Crystal record: In3GaSb2P2 (Amm2)

In3GaSb2P2 was built from In3GaSb4 (Amm2; itself made from InSb by substitution) by replacing 50% of the Sb by P in an ordered pattern.

Method
VASP relaxed the cell in PBEsol, with PBE PAW potentials (P, Ga_d, In_d, Sb), a 450 eV cutoff, Gaussian smearing of 0.02 eV. A copy was also relaxed with the machine-learned potential MACE-MPA-0 and r2SCAN+D3(BJ) (GPAW).

Computing times, on virtual CPUs of a shared server
Method | k-points | One run
PBEsol (VASP) | 6×3×3 | not given
r2SCAN+D3(BJ) (GPAW) | 6×3×3 | 4.2 min on 4 CPUs
HSE06 (VASP) | 3×2×2 | not given
MACE-MPA-0 | n/a | under 1 s on 1 CPU
One run is the wall time to compute the 8-atom cell from scratch, at fixed geometry with those k-points, plus any analysis of its bands, orbitals and charges, which differs between methods.

The formation energy's elemental references include orthorhombic P. The hardness isn't simulated, but is estimated as 0.151 times the shear modulus, by Teter's empirical rule. In tests on known covalent crystals, that was typically within 20% of the measured hardness, and at times 50% off. It leaves out the hardening of real samples by alloying, dopants and other defects.

Properties
Method | Formation energy (eV/atom) | Volume per atom (Å³) | Bulk modulus (GPa) | Vickers hardness estimate (GPa)
PBEsol | −0.093 | 28.34 | 54 | 4.0
MACE-MPA-0 | −0.151 | 29.69 | 50 | 3.2
r2SCAN+D3(BJ) | n/a | 28.19 | 59 | 4.4

It has no band gap in PBEsol.

Stability
At 0 K, PBEsol finds no imaginary vibration at the zone centre, though local-orbital PBE+D3(BJ) in the program CP2K finds it unstable, with imaginary vibration at the zone centre (down to 42i cm⁻¹). Its PBEsol energy of mixing from In3GaSb4 and In3GaP4 in the Amm2 structure is +55 meV/atom.

Structure
The crystal is orthorhombic, Amm2 (No. 38), with a = 4.282 Å, b = 8.655 Å, c = 12.232 Å. Its sites are Ga 2a (0, 0, 0.5113); In 2a (0, 0, 0.0122), 4e (1/2, 0.252, 0.2365); Sb 4d (0, 0.241, 0.3805); P 2b (1/2, 0, 0.6158), 2b (1/2, 0, 0.1266).